Orthorhombic Pb3SnTi2O9 from first principles

This crystal was derived from Pb3ZrTi2O9 (Cmm2; itself made from PbTiO3 by substitution) by replacing Zr by Sn.

Structure relaxed by PBEsol in the program VASP. Also run on that structure: the hybrid HSE06 (VASP). Relaxed separately: local-orbital PBE+U (SIESTA; U = 3.5 eV on Ti 3d).

Computing times, on virtual CPUs of a shared server
Method | k-points | One run
PBEsol (VASP) | 5×5×6 | not given
PBE+U (SIESTA) | 5×5×6 | 2.9 min on 6 CPUs
r2SCAN (VASP) | 5×5×6 | not given
HSE06 (VASP) | 3×3×3 | not given
One run is the wall time to compute the 15-atom cell from scratch, at fixed geometry with those k-points, plus any analysis of its bands, orbitals and charges, which differs between methods.

The HSE06 k-mesh misses a band edge, which was reached by a step of 0.31 eV along the PBEsol bands. Spin-orbit coupling is left out of the properties listed below, though the crystal holds Pb. In PBEsol, the conduction edge lies off the points of symmetry and was only roughly located, which at times puts the electron mass 10% or more off.

The crystal is orthorhombic (Cmm2). Its primitive cell in extended XYZ format, in Å:
15
Lattice="2.7886 -8.3652 0 2.7886 8.3652 0 0 0 4.1664" pbc="T T T"
O 1.394 -4.183 2.099
O 1.394 4.183 2.099
O 2.789 -5.526 4.152
O 1.349 1.447 2.101
O 4.228 1.447 2.101
O 2.789 0 4.021
O 4.228 -1.447 2.101
O 1.349 -1.447 2.101
O 2.789 5.526 4.152
Ti 2.789 -5.545 1.756
Ti 2.789 5.545 1.756
Sn 2.789 0 1.872
Pb 2.789 -2.827 3.684
Pb 2.789 2.827 3.684
Pb 0 0 3.692

Property | Method and value
Band gap (eV) | PBEsol gives 2.18, HSE06 gives 3.42, PBE+U gives 2.12
Formation energy (eV/atom) | PBEsol gives −2.107
Volume per atom (Å³) | PBEsol gives 12.96, PBE+U gives 13.74
Harmonic-mean electron mass (m_e) | PBEsol gives 0.784, PBE+U gives 1.012
Harmonic-mean hole mass (m_e) | PBEsol gives 0.55, PBE+U gives 0.62

In PBEsol the gap is indirect; the valence edge is mainly O p and Pb s. The machine-learned potential SevenNet-0 has no result, as it relaxes the crystal to another structure.